Crystal record: Pb3SnS2Te2 (Cm)

Pb3SnS2Te2 was derived from Pb3SnSe2Te2 (Cm; itself made from PbTe by substitution) by replacing Se by S.

The geometry is from r2SCAN (VASP, 450 eV cutoff) under symmetry constraints. Single-point runs followed with the hybrid HSE06 (VASP). Values from PBEsol (VASP) follow a separate relaxation.

Computing times, on virtual CPUs of a shared Intel Xeon server
Method | k-points | One run
r2SCAN (VASP) | 6×6×3 | 4.9 min on 2 CPUs
PBEsol (VASP) | 6×6×3 | 4 min on 1 CPU
r2SCAN+rVV10 (VASP) | 6×6×3 | 9.4 min on 1 CPU
TM (VASP) | 6×6×3 | 36 min on 2 CPUs
HSE06 (VASP) | 3×3×2 | 3.4 min on 16 CPUs
One run is the wall time to compute the 8-atom cell from scratch, at fixed geometry with those k-points, plus any analysis of its bands, orbitals and charges, which differs between methods.

Spin-orbit coupling is left out of the properties listed below, though the crystal holds Pb and Te. The formation energy's elemental references include the S8 molecule. Optical values are for the mean permittivity over polarisations, from direct transitions, broadened by 0.1 eV or more, and lack excitons, local fields and phonons. They have a k-mesh of their own (10×10×4), which can leave them a few per cent off. For HSE06 they come from the transitions of r2SCAN, all moved by the difference between the direct gaps, which can jump by a few tenths of an eV where that gap changes its k-point or its bands. The onset of absorption is not the band gap. In tests on known crystals, it was typically 23% too low in PBEsol and 8% too low in r2SCAN, but 9% too high with the hybrid HSE06.

The crystal is monoclinic (Cm). Its primitive cell in POSCAR format:
Pb3SnS2Te2
1.0
7.4937 -2.1876 0.1645
7.4937 2.1876 0.1645
-1.1919 0 7.3983
S Sn Te Pb
2 1 2 3
Direct
0.5213 0.5213 0.5154
0.7525 0.7525 0.2505
0.3523 0.3523 0.1403
0.9917 0.9917 0.0089
0.266 0.266 0.7575
0.121 0.121 0.3762
0.614 0.614 0.8646
0.8811 0.8811 0.5865

Sn has 3 S at 2.84 to 3.52 and 3 Te at 2.98 to 3.27 Å.

Property | r2SCAN | HSE06 | PBEsol
Band gap (eV) | 0.85 | 1.00 | 0.31
Formation energy (eV/atom) | −0.493 | n/a | −0.406
Volume per atom (Å³) | 30.43 | n/a | 28.82
Onset of strong absorption (10 per μm), in eV | 1.37 | 1.49 | 1.01
Reflectance at 589 nm (%) | 52.8 | 50.6 | 62.5
Refractive index at 589 nm | 5.57 | 5.50 | 5.73

In r2SCAN the gap is direct.

At 0 K, the machine-learned potential MACE-MPA-0 finds it unstable, with imaginary vibration at the zone centre (down to 38i cm⁻¹).